Relaxed structures: Ga2Al3As3Sb2

In Ga2Al3As3Sb2, a fraction x of the Ga atoms was replaced by In. Every composition used one cell of 20 atoms with 4 of these sites, and the atoms and the lattice relaxed.

Ga2Al3As3Sb2 (started in I-4m2), relaxed in PBEsol (GPAW):
{"group": "F222", "cell": {"a": 5.874, "b": 5.875, "c": 29.382}, "sites": [["Al", "4b", 0, 0, 0.5], ["Al", "8g", 0, 0, 0.1092], ["As", "4c", 0.25, 0.25, 0.25], ["As", "8h", 0.25, 0.25, 0.6558], ["Ga", "8g", 0, 0, 0.2969], ["Sb", "8h", 0.25, 0.25, 0.0545]]}

Ga2Al3As3Sb2 (started in I-4m2), relaxed in r2SCAN (VASP):
{"group": "F222", "cell": {"a": 5.877, "b": 5.878, "c": 29.399}, "sites": [["Al", "4d", 0.25, 0.25, 0.75], ["Al", "8h", 0.25, 0.25, 0.1403], ["As", "4b", 0, 0, 0.5], ["As", "8g", 0, 0, 0.0937], ["Ga", "8h", 0.25, 0.25, 0.5466], ["Sb", "8g", 0, 0, 0.3048]]}

InGa3Al6As6Sb4 (C2), relaxed in PBEsol (GPAW):
{"group": "C2", "cell": {"a": 5.914, "b": 29.535, "c": 5.915, "beta": 90.01}, "sites": [["Al", "2a", 0, 0.1091, 0], ["Al", "2a", 0, 0.4996, 0], ["Al", "2a", 0, 0.8927, 0], ["Al", "2b", 0, 0.0015, 0.5], ["Al", "2b", 0, 0.3926, 0.5], ["Al", "2b", 0, 0.6079, 0.5], ["As", "4c", 0.239, 0.3468, 0.2388], ["As", "4c", 0.2406, 0.2475, 0.7597], ["As", "4c", 0.2482, 0.6546, 0.7474], ["Ga", "2a", 0, 0.2967, 0], ["Ga", "2a", 0, 0.7012, 0], ["Ga", "2b", 0, 0.2014, 0.5], ["In", "2b", 0, 0.7972, 0.5], ["Sb", "4c", 0.2471, 0.9467, 0.2536], ["Sb", "4c", 0.2493, 0.5545, 0.2469]]}

InGa3Al6As6Sb4 (C2), relaxed in r2SCAN (VASP):
{"group": "C2", "cell": {"a": 5.923, "b": 29.575, "c": 5.924, "beta": 90.01}, "sites": [["Al", "2a", 0, 0.1096, 0], ["Al", "2a", 0, 0.4997, 0], ["Al", "2a", 0, 0.8923, 0], ["Al", "2b", 0, 0.0015, 0.5], ["Al", "2b", 0, 0.3921, 0.5], ["Al", "2b", 0, 0.6084, 0.5], ["As", "4c", 0.2379, 0.3466, 0.2378], ["As", "4c", 0.2396, 0.2473, 0.7607], ["As", "4c", 0.2481, 0.6549, 0.7473], ["Ga", "2a", 0, 0.2964, 0], ["Ga", "2a", 0, 0.7013, 0], ["Ga", "2b", 0, 0.2015, 0.5], ["In", "2b", 0, 0.797, 0.5], ["Sb", "4c", 0.2471, 0.9465, 0.2534], ["Sb", "4c", 0.2494, 0.5548, 0.2473]]}

InGaAl3As3Sb2 (C222), relaxed in PBEsol (GPAW):
{"group": "C222", "cell": {"a": 5.951, "b": 29.686, "c": 5.96}, "sites": [["Al", "2b", 0, 0.5, 0], ["Al", "2d", 0, 0, 0.5], ["Al", "4g", 0, 0.1072, 0], ["Al", "4h", 0, 0.3938, 0.5], ["As", "4k", 0.25, 0.25, 0.7705], ["As", "8l", 0.2377, 0.348, 0.2416], ["Ga", "4g", 0, 0.2987, 0], ["In", "4h", 0, 0.2012, 0.5], ["Sb", "8l", 0.2479, 0.0533, 0.7495]]}

InGaAl3As3Sb2 (C222), relaxed in r2SCAN (VASP):
{"group": "C222", "cell": {"a": 5.964, "b": 29.741, "c": 5.975}, "sites": [["Al", "2b", 0, 0.5, 0], ["Al", "2d", 0, 0, 0.5], ["Al", "4g", 0, 0.1076, 0], ["Al", "4h", 0, 0.3934, 0.5], ["As", "4k", 0.25, 0.25, 0.7727], ["As", "8l", 0.2366, 0.3479, 0.2407], ["Ga", "4g", 0, 0.2986, 0], ["In", "4h", 0, 0.2014, 0.5], ["Sb", "8l", 0.2478, 0.0535, 0.7492]]}

In3GaAl6As6Sb4 (C2), relaxed in PBEsol (GPAW):
{"group": "C2", "cell": {"a": 5.99, "b": 29.917, "c": 5.991, "beta": 90.01}, "sites": [["Al", "2a", 0, 0.106, 0], ["Al", "2a", 0, 0.4998, 0], ["Al", "2a", 0, 0.8959, 0], ["Al", "2b", 0, 0.0015, 0.5], ["Al", "2b", 0, 0.3949, 0.5], ["Al", "2b", 0, 0.6059, 0.5], ["As", "4c", 0.2396, 0.1505, 0.2606], ["As", "4c", 0.2397, 0.2471, 0.7392], ["As", "4c", 0.2486, 0.851, 0.7524], ["Ga", "2b", 0, 0.1992, 0.5], ["In", "2a", 0, 0.2986, 0], ["In", "2a", 0, 0.6992, 0], ["In", "2b", 0, 0.7989, 0.5], ["Sb", "4c", 0.2473, 0.5533, 0.2468], ["Sb", "4c", 0.2493, 0.9481, 0.2527]]}

In3GaAl6As6Sb4 (C2), relaxed in r2SCAN (VASP):
{"group": "C2", "cell": {"a": 6.009, "b": 30.019, "c": 6.009, "beta": 90.01}, "sites": [["Al", "2a", 0, 0.1063, 0], ["Al", "2a", 0, 0.5, 0], ["Al", "2a", 0, 0.8957, 0], ["Al", "2b", 0, 0.0015, 0.5], ["Al", "2b", 0, 0.3948, 0.5], ["Al", "2b", 0, 0.6062, 0.5], ["As", "4c", 0.2383, 0.2468, 0.7379], ["As", "4c", 0.2387, 0.1506, 0.2614], ["As", "4c", 0.2484, 0.8511, 0.7524], ["Ga", "2b", 0, 0.199, 0.5], ["In", "2a", 0, 0.2986, 0], ["In", "2a", 0, 0.6992, 0], ["In", "2b", 0, 0.7988, 0.5], ["Sb", "4c", 0.2474, 0.5535, 0.2469], ["Sb", "4c", 0.2495, 0.948, 0.2523]]}

In2Al3As3Sb2 (I-4m2), relaxed in HSE06 (VASP):
{"group": "I-4m2", "cell": {"a": 4.27, "c": 30.247}, "sites": [["Al", "2b", 0, 0, 0.5], ["Al", "4e", 0, 0, 0.1038], ["As", "2c", 0, 0.5, 0.25], ["As", "4f", 0, 0.5, 0.6474], ["In", "4e", 0, 0, 0.3009], ["Sb", "4f", 0, 0.5, 0.0519]]}

In2Al3As3Sb2 (started in I-4m2), relaxed in PBEsol (GPAW):
{"group": "F222", "cell": {"a": 6.026, "b": 6.027, "c": 30.14}, "sites": [["Al", "4c", 0.25, 0.25, 0.25], ["Al", "8h", 0.25, 0.25, 0.6461], ["As", "4a", 0, 0, 0], ["As", "8g", 0, 0, 0.3977], ["In", "8h", 0.25, 0.25, 0.0508], ["Sb", "8g", 0, 0, 0.1981]]}

In2Al3As3Sb2 (I-4m2), relaxed in r2SCAN (VASP):
{"group": "I-4m2", "cell": {"a": 4.277, "c": 30.276}, "sites": [["Al", "2a", 0, 0, 0], ["Al", "4e", 0, 0, 0.3961], ["As", "2d", 0, 0.5, 0.75], ["As", "4f", 0, 0.5, 0.1474], ["In", "4e", 0, 0, 0.1991], ["Sb", "4f", 0, 0.5, 0.552]]}
